Crystal record: P2OS2 (C2/m)

This crystal was modelled from Sb2OS2 (C2/m) by replacing Sb by P.

The geometry is from HSE06+D3 (VASP, 520 eV cutoff) under symmetry constraints. Single-point runs followed with G0W0@PBEsol (VASP). Values from r2SCAN+D3(BJ) (VASP) follow a separate relaxation.

Computing times, on virtual CPUs of a shared Intel Xeon server
Method | k-points | One run
HSE06+D3 (VASP) | 4×4×2 | 4.6 min on 16 CPUs
r2SCAN+D3(BJ) (VASP) | 7×7×3 | 3 min on 2 CPUs
r2SCAN+D4 (VASP) | 7×7×3 | 7.6 min on 1 CPU
OFR2 (VASP) | 7×7×3 | 5.4 min on 1 CPU
DD-PBE0 (VASP) | 4×4×2 | 1.9 min on 16 CPUs
G0W0@PBEsol (VASP) | 4×4×2 | 15 min on 16 CPUs
One run is the wall time to compute the 10-atom cell from scratch, at fixed geometry with those k-points, plus any analysis of its bands, orbitals and charges, which differs between methods. One run of DD-PBE0 (VASP) leaves out the run for its permittivity. Semilocal runs correct the energies, forces and stresses of HSE06+D3 (VASP) for a coarse k-mesh, and a single run's time leaves them out.

A machine-learned potential finds that this structure, once disturbed, distorts and gains at least 128 meV per atom. The G0W0@PBEsol gap is rough, as its basis and k-mesh aren't fully converged. The formation energy's elemental references include orthorhombic P and the S8 molecule. HSE06+D3 (VASP): In tests on layered crystals, this functional mostly had a layer's own lattice within 1%, but put the layers 2 to 3% too far apart. The HSE06+D3 k-mesh is coarse, which can put its gap about 0.05 eV off.

The crystal is monoclinic, C2/m (No. 12), with a = 10.453 Å, b = 3.661 Å, c = 9.320 Å, β = 103.5°. Its sites are O 4i (0.2635, 0, 0.065); S 4i (0.3445, 0, 0.426), 4i (0.6144, 0, 0.199); P 4i (0.1408, 0, 0.379), 4i (0.7913, 0, 0.118).

At 0 K, the machine-learned potential MACE-MPA-0+D3(BJ) finds it unstable, with imaginary vibration at the zone centre (down to 444i cm⁻¹).

Method | Band gap (eV) | Formation energy (eV/atom) | Volume per atom (Å³) | Harmonic-mean electron mass (m_e)
HSE06+D3 | 2.13 | n/a | 17.34 | n/a
G0W0@PBEsol | 1.90 | n/a | n/a | n/a
r2SCAN+D3(BJ) | 1.41 | −0.450 | 17.11 | 0.465

In HSE06+D3 the gap is nearly direct; the valence edge is mainly S p, O p and P p; the conduction edge is mainly P p and S p.